Rb2P3N3 (Fmmm)

Rb2P3N3 was modelled from RbN3 (I4/mcm) by replacing 50% of the N by P in an ordered pattern.

Structure relaxed by r2SCAN in our DFT code. Also run on that structure: the hybrid HSE06 (our DFT code). Relaxed separately: PBEsol (our DFT code) and the machine-learned potential PET-OMAD-S.

Computing times, on virtual CPUs of a shared AMD EPYC server
Method | k-points | One run
r2SCAN (our DFT code) | 5×5×5 | 36 s on 1 CPU
PBEsol (our DFT code) | 5×5×5 | 21 s on 1 CPU
r2SCAN+D3(BJ) (our DFT code) | 5×5×5 | 21 s on 1 CPU
OFR2 (VASP) | 5×5×5 | not given
HSE06 (our DFT code) | 3×3×3 | 28 s on 1 CPU
PET-OMAD-S | n/a | under 1 s on 1 CPU
One run is the wall time to compute the 8-atom cell from scratch, at fixed geometry with those k-points, plus any analysis of its bands, orbitals and charges, which differs between methods.

The cell's proportions changed by 25% as it relaxed. A machine-learned potential finds that this structure, once disturbed, distorts and gains at least 163 meV per atom. The formation energy's elemental references include orthorhombic P.

The crystal is orthorhombic, Fmmm (No. 69), with a = 7.720 Å, b = 9.536 Å, c = 11.054 Å. Its sites are P 4a (0, 0, 0), 8h (0, 0.335, 0); N 4b (0, 0, 1/2), 8i (0, 0, 0.1371); Rb 8f (1/4, 1/4, 1/4).

Method | Band gap (eV) | Formation energy (eV/atom) | Volume per atom (Å³) | Harmonic-mean electron mass (m_e)
r2SCAN | 0.61 | 0.044 | 25.43 | 0.343
HSE06 | 0.87 | n/a | n/a | n/a
PBEsol | 0.20 | 0.114 | 23.78 | n/a
PET-OMAD-S | n/a | 0.095 | 23.84 | n/a

In r2SCAN the gap is nearly direct; the valence edge is mainly P p; the conduction edge is mainly P p and N p. r2SCAN+D3(BJ) in our DFT code disagrees on the harmonic-mean electron mass, giving 0.223 m_e.

At 0 K, r2SCAN finds it unstable, with imaginary vibration at the zone centre (down to 61i cm⁻¹). In r2SCAN it is unstable against its elements.